Relaxed structures: TaW3S7Te

In TaW3S7Te, one S atom in 28 (site 3 of 7) was replaced by Cl, As or Se. All runs used one cell of 48 atoms, in which the atoms and the lattice relaxed.

Cl substituting for S (site 3 of 7) in TaW3S7Te (P3m1), 1 in 28, relaxed in r2SCAN+D3(BJ):
{"group": "P3m1", "cell": {"a": 6.502, "c": 25.054}, "sites": [["Cl", "1a", 0, 0, 0.4423], ["S", "1a", 0, 0, 0.3193], ["S", "1a", 0, 0, 0.8032], ["S", "1c", "2/3", "1/3", 0.0718], ["S", "1c", "2/3", "1/3", 0.1942], ["S", "1c", "2/3", "1/3", 0.5555], ["S", "1c", "2/3", "1/3", 0.6835], ["S", "3d", 0.0001, 0.5, 0.8032], ["S", "3d", 0.0024, 0.5012, 0.3167], ["S", "3d", 0.1666, 0.3332, 0.1942], ["S", "3d", 0.1667, 0.3334, 0.0718], ["S", "3d", 0.1674, 0.3348, 0.5571], ["S", "3d", 0.1675, 0.335, 0.6818], ["S", "3d", 0.5005, 0.0009, 0.4394], ["Ta", "1a", 0, 0, 0.6198], ["Ta", "3d", 0.5035, 0.007, 0.6198], ["Te", "1a", 0, 0, 0.9405], ["Te", "3d", 0, 0.5, 0.9405], ["W", "1a", 0, 0, 0.133], ["W", "1c", "2/3", "1/3", 0.3778], ["W", "1c", "2/3", "1/3", 0.8632], ["W", "3d", 0, 0.5, 0.133], ["W", "3d", 0.1666, 0.3333, 0.8632], ["W", "3d", 0.1707, 0.3414, 0.3781]]}

Cl substituting for S (site 3 of 7) in TaW3S7Te (P3m1), 1 in 28, relaxed in rVV10:
{"group": "P3m1", "cell": {"a": 6.597, "c": 25.224}, "sites": [["Cl", "1a", 0, 0, 0.443], ["S", "1a", 0, 0, 0.3185], ["S", "1a", 0, 0, 0.8024], ["S", "1c", "2/3", "1/3", 0.0716], ["S", "1c", "2/3", "1/3", 0.1951], ["S", "1c", "2/3", "1/3", 0.5559], ["S", "1c", "2/3", "1/3", 0.6832], ["S", "3d", 0, 0.5, 0.8024], ["S", "3d", 0.0023, 0.5012, 0.3157], ["S", "3d", 0.1666, 0.3332, 0.1951], ["S", "3d", 0.1667, 0.3334, 0.0716], ["S", "3d", 0.1669, 0.3338, 0.5564], ["S", "3d", 0.1669, 0.3338, 0.6826], ["S", "3d", 0.5004, 0.0008, 0.4396], ["Ta", "1a", 0, 0, 0.6199], ["Ta", "3d", 0.5011, 0.0021, 0.6198], ["Te", "1a", 0, 0, 0.9412], ["Te", "3d", 0, 0.5, 0.9412], ["W", "1a", 0, 0, 0.1334], ["W", "1c", "2/3", "1/3", 0.3774], ["W", "1c", "2/3", "1/3", 0.863], ["W", "3d", 0, 0.5, 0.1334], ["W", "3d", 0.1667, 0.3333, 0.8629], ["W", "3d", 0.1709, 0.3419, 0.3777]]}

Cl substituting for S (site 3 of 7) in TaW3S7Te (P3m1), 1 in 28, relaxed in HSE06+D3(BJ):
{"group": "P3m1", "cell": {"a": 6.398, "c": 24.075}, "sites": [["Cl", "1a", 0, 0, 0.4437], ["S", "1a", 0, 0, 0.3157], ["S", "1a", 0, 0, 0.8015], ["S", "1c", "2/3", "1/3", 0.0682], ["S", "1c", "2/3", "1/3", 0.1956], ["S", "1c", "2/3", "1/3", 0.5524], ["S", "1c", "2/3", "1/3", 0.6875], ["S", "3d", 0.0002, 0.5001, 0.8016], ["S", "3d", 0.0024, 0.5012, 0.3137], ["S", "3d", 0.1666, 0.3332, 0.1956], ["S", "3d", 0.1667, 0.3334, 0.0681], ["S", "3d", 0.1679, 0.3358, 0.5553], ["S", "3d", 0.1682, 0.3363, 0.6846], ["S", "3d", 0.5004, 0.0008, 0.4416], ["Ta", "1a", 0, 0, 0.6205], ["Ta", "3d", 0.5059, 0.0118, 0.6203], ["Te", "1a", 0, 0, 0.9445], ["Te", "3d", 0.5, 0, 0.9444], ["W", "1a", 0, 0, 0.1319], ["W", "1c", "2/3", "1/3", 0.3773], ["W", "1c", "2/3", "1/3", 0.8641], ["W", "3d", 0, 0.5, 0.132], ["W", "3d", 0.1666, 0.3332, 0.8642], ["W", "3d", 0.17, 0.3401, 0.3777]]}

As substituting for S (site 3 of 7) in TaW3S7Te (P3m1), 1 in 28, relaxed in r2SCAN+D3(BJ):
{"group": "P3m1", "cell": {"a": 6.511, "c": 25.036}, "sites": [["As", "1a", 0, 0, 0.4437], ["S", "1a", 0, 0, 0.316], ["S", "1a", 0, 0, 0.8038], ["S", "1c", "2/3", "1/3", 0.072], ["S", "1c", "2/3", "1/3", 0.1944], ["S", "1c", "2/3", "1/3", 0.5582], ["S", "1c", "2/3", "1/3", 0.6832], ["S", "3d", 0.0001, 0.5, 0.8038], ["S", "3d", 0.0004, 0.5002, 0.4366], ["S", "3d", 0.1658, 0.3317, 0.558], ["S", "3d", 0.1666, 0.3333, 0.1944], ["S", "3d", 0.1667, 0.3333, 0.072], ["S", "3d", 0.1668, 0.3335, 0.6839], ["S", "3d", 0.5014, 0.0028, 0.3149], ["Ta", "1a", 0, 0, 0.6215], ["Ta", "3d", 0.0017, 0.5009, 0.6207], ["Te", "1a", 0, 0, 0.9409], ["Te", "3d", 0.5, 0, 0.9409], ["W", "1a", 0, 0, 0.1332], ["W", "1c", "2/3", "1/3", 0.3761], ["W", "1c", "2/3", "1/3", 0.8635], ["W", "3d", 0.1667, 0.3334, 0.8635], ["W", "3d", 0.1676, 0.3352, 0.3759], ["W", "3d", 0.5, 0, 0.1332]]}

As substituting for S (site 3 of 7) in TaW3S7Te (P3m1), 1 in 28, relaxed in rVV10:
{"group": "P3m1", "cell": {"a": 6.607, "c": 25.232}, "sites": [["As", "1a", 0, 0, 0.4447], ["S", "1a", 0, 0, 0.3152], ["S", "1a", 0, 0, 0.8032], ["S", "1c", "2/3", "1/3", 0.0717], ["S", "1c", "2/3", "1/3", 0.195], ["S", "1c", "2/3", "1/3", 0.5576], ["S", "1c", "2/3", "1/3", 0.684], ["S", "3d", 0.0001, 0.5, 0.8032], ["S", "3d", 0.0004, 0.5002, 0.4367], ["S", "3d", 0.166, 0.3321, 0.5579], ["S", "3d", 0.1666, 0.3333, 0.195], ["S", "3d", 0.1667, 0.3333, 0.0717], ["S", "3d", 0.167, 0.3339, 0.6843], ["S", "3d", 0.5014, 0.0028, 0.3141], ["Ta", "1a", 0, 0, 0.6217], ["Ta", "3d", 0.0002, 0.5001, 0.6208], ["Te", "1a", 0, 0, 0.9417], ["Te", "3d", 0.5, 0, 0.9417], ["W", "1a", 0, 0, 0.1333], ["W", "1c", "2/3", "1/3", 0.3758], ["W", "1c", "2/3", "1/3", 0.8633], ["W", "3d", 0.1667, 0.3333, 0.8634], ["W", "3d", 0.1675, 0.335, 0.3755], ["W", "3d", 0.5, 0, 0.1333]]}

As substituting for S (site 3 of 7) in TaW3S7Te (P3m1), 1 in 28, relaxed in HSE06+D3(BJ):
{"group": "P3m1", "cell": {"a": 6.407, "c": 24.042}, "sites": [["As", "1a", 0, 0, 0.4466], ["S", "1a", 0, 0, 0.3134], ["S", "1a", 0, 0, 0.802], ["S", "1c", "2/3", "1/3", 0.0685], ["S", "1c", "2/3", "1/3", 0.196], ["S", "1c", "2/3", "1/3", 0.5554], ["S", "1c", "2/3", "1/3", 0.6857], ["S", "3d", 0.0001, 0.5001, 0.802], ["S", "3d", 0.0006, 0.5003, 0.4392], ["S", "3d", 0.1651, 0.3301, 0.5553], ["S", "3d", 0.1666, 0.3333, 0.196], ["S", "3d", 0.1667, 0.3333, 0.0685], ["S", "3d", 0.167, 0.3339, 0.6867], ["S", "3d", 0.5013, 0.0027, 0.3123], ["Ta", "1a", 0, 0, 0.622], ["Ta", "3d", 0.0017, 0.5008, 0.6205], ["Te", "1a", 0, 0, 0.9448], ["Te", "3d", 0.5, 0.0001, 0.9448], ["W", "1a", 0, 0, 0.1323], ["W", "1c", "2/3", "1/3", 0.3761], ["W", "1c", "2/3", "1/3", 0.8642], ["W", "3d", 0.1667, 0.3334, 0.8643], ["W", "3d", 0.1677, 0.3353, 0.3759], ["W", "3d", 0.5, 0, 0.1322]]}

Se substituting for S (site 3 of 7) in TaW3S7Te (P3m1), 1 in 28, relaxed in r2SCAN+D3(BJ):
{"group": "P3m1", "cell": {"a": 6.503, "c": 25.187}, "sites": [["S", "1a", 0, 0, 0.3158], ["S", "1a", 0, 0, 0.8043], ["S", "1c", "2/3", "1/3", 0.0714], ["S", "1c", "2/3", "1/3", 0.1931], ["S", "1c", "2/3", "1/3", 0.5589], ["S", "1c", "2/3", "1/3", 0.685], ["S", "3d", 0, 0.5, 0.8043], ["S", "3d", 0.0001, 0.5, 0.4363], ["S", "3d", 0.1666, 0.3333, 0.1932], ["S", "3d", 0.1667, 0.3333, 0.0714], ["S", "3d", 0.167, 0.3341, 0.6843], ["S", "3d", 0.1671, 0.3343, 0.5597], ["S", "3d", 0.5003, 0.0006, 0.3145], ["Se", "1a", 0, 0, 0.4427], ["Ta", "1a", 0, 0, 0.6221], ["Ta", "3d", 0.5016, 0.0033, 0.622], ["Te", "1a", 0, 0, 0.9408], ["Te", "3d", 0, 0.5, 0.9408], ["W", "1a", 0, 0, 0.1323], ["W", "1c", "2/3", "1/3", 0.3755], ["W", "1c", "2/3", "1/3", 0.8638], ["W", "3d", 0, 0.5, 0.1323], ["W", "3d", 0.1666, 0.3333, 0.8638], ["W", "3d", 0.1682, 0.3364, 0.3755]]}

Se substituting for S (site 3 of 7) in TaW3S7Te (P3m1), 1 in 28, relaxed in rVV10:
{"group": "P3m1", "cell": {"a": 6.599, "c": 25.349}, "sites": [["S", "1a", 0, 0, 0.3152], ["S", "1a", 0, 0, 0.8035], ["S", "1c", "2/3", "1/3", 0.0712], ["S", "1c", "2/3", "1/3", 0.1941], ["S", "1c", "2/3", "1/3", 0.5585], ["S", "1c", "2/3", "1/3", 0.685], ["S", "3d", 0, 0.5, 0.4367], ["S", "3d", 0, 0.5, 0.8035], ["S", "3d", 0.1666, 0.3333, 0.1941], ["S", "3d", 0.1667, 0.3333, 0.0712], ["S", "3d", 0.1668, 0.3337, 0.6847], ["S", "3d", 0.167, 0.3339, 0.5589], ["S", "3d", 0.5003, 0.0007, 0.3138], ["Se", "1a", 0, 0, 0.4434], ["Ta", "1a", 0, 0, 0.6219], ["Ta", "3d", 0.5007, 0.0014, 0.6219], ["Te", "1a", 0, 0, 0.9416], ["Te", "3d", 0.5, 0, 0.9416], ["W", "1a", 0, 0, 0.1326], ["W", "1c", "2/3", "1/3", 0.3754], ["W", "1c", "2/3", "1/3", 0.8636], ["W", "3d", 0, 0.5, 0.1326], ["W", "3d", 0.1667, 0.3333, 0.8636], ["W", "3d", 0.1683, 0.3365, 0.3753]]}

Se substituting for S (site 3 of 7) in TaW3S7Te (P3m1), 1 in 28, relaxed in HSE06+D3(BJ):
{"group": "P3m1", "cell": {"a": 6.4, "c": 24.208}, "sites": [["S", "1a", 0, 0, 0.3127], ["S", "1a", 0, 0, 0.8027], ["S", "1c", "2/3", "1/3", 0.0679], ["S", "1c", "2/3", "1/3", 0.1947], ["S", "1c", "2/3", "1/3", 0.5569], ["S", "1c", "2/3", "1/3", 0.6875], ["S", "3d", 0, 0.5, 0.8027], ["S", "3d", 0.0002, 0.5001, 0.4385], ["S", "3d", 0.1666, 0.3333, 0.1947], ["S", "3d", 0.1667, 0.3333, 0.0679], ["S", "3d", 0.1667, 0.3335, 0.6874], ["S", "3d", 0.1669, 0.3338, 0.5571], ["S", "3d", 0.5003, 0.0007, 0.3116], ["Se", "1a", 0, 0, 0.4448], ["Ta", "1a", 0, 0, 0.6224], ["Ta", "3d", 0.5003, 0.0007, 0.6223], ["Te", "1a", 0, 0, 0.9447], ["Te", "3d", 0.5, 0, 0.9447], ["W", "1a", 0, 0, 0.1313], ["W", "1c", "2/3", "1/3", 0.3751], ["W", "1c", "2/3", "1/3", 0.8648], ["W", "3d", 0, 0.5, 0.1313], ["W", "3d", 0.1667, 0.3333, 0.8648], ["W", "3d", 0.168, 0.336, 0.3751]]}
